FeNi2 (Pmmm)

The starting structure is that of Ni (Fm-3m), with 1/3 of the Ni replaced by Fe in one ordered arrangement.

PBEsol: plane-wave DFT (VASP), gave the structure
MACE-MPA-0: machine-learned potential, relaxed for itself

Computing times, on virtual CPUs of a shared Intel Xeon server
Method | k-points | One run
PBEsol (VASP) | 14×10×5 | 2.7 min on 2 CPUs
MACE-MPA-0 | n/a | under 1 s on 1 CPU
One run is the wall time to compute the 6-atom cell from scratch, at fixed geometry with those k-points, plus any analysis of its bands, orbitals and charges, which differs between methods.

The density of states is a broadened average over interpolated bands, and can be 20% or more from the value at the Fermi level itself. Bulk FeNi2 was computed with parallel spins. At its relaxed geometry under PBEsol, the lower of two antiparallel starts ends about 20 meV per magnetic atom higher, and no other order was tried.

The crystal is orthorhombic (Pmmm). Its primitive cell in JSON:
{"lattice_angstrom": [[2.46, 0.0, 0.0], [0.0, 3.5058, 0.0], [0.0, 0.0, 7.4084]], "species": ["Fe", "Fe", "Ni", "Ni", "Ni", "Ni"], "fractional": [[0.5, 0.5, 0.8302], [0.5, 0.5, 0.1698], [0.0, 0.0, 0.6658], [0.0, 0.0, 0.0], [0.0, 0.0, 0.3342], [0.5, 0.5, 0.5]]}

Property | PBEsol | MACE-MPA-0
Formation energy (eV/atom) | −0.041 | −0.048
Spin moment per atom (μB) | 1.27 | n/a
Volume per atom (Å³) | 10.65 | 11.26
Bulk modulus (GPa) | n/a | 190
Density of states at E_F (states/eV per atom) | 1.02 | n/a
Highest phonon at Γ (cm⁻¹) | 291 | 249

It has no band gap in PBEsol, and the states at the Fermi level are mainly Ni d and Fe d. The force field EAM disagrees on the highest TO phonon at Γ, giving 457 cm⁻¹.

The measured saturation moment per atom is 1.444 μB at 2 K (Wang, 2012; on samples of about this composition whose sites are disordered; it includes the orbital moment), while PBEsol gives 1.27 μB.

At 0 K, PBEsol finds no imaginary vibration at the zone centre.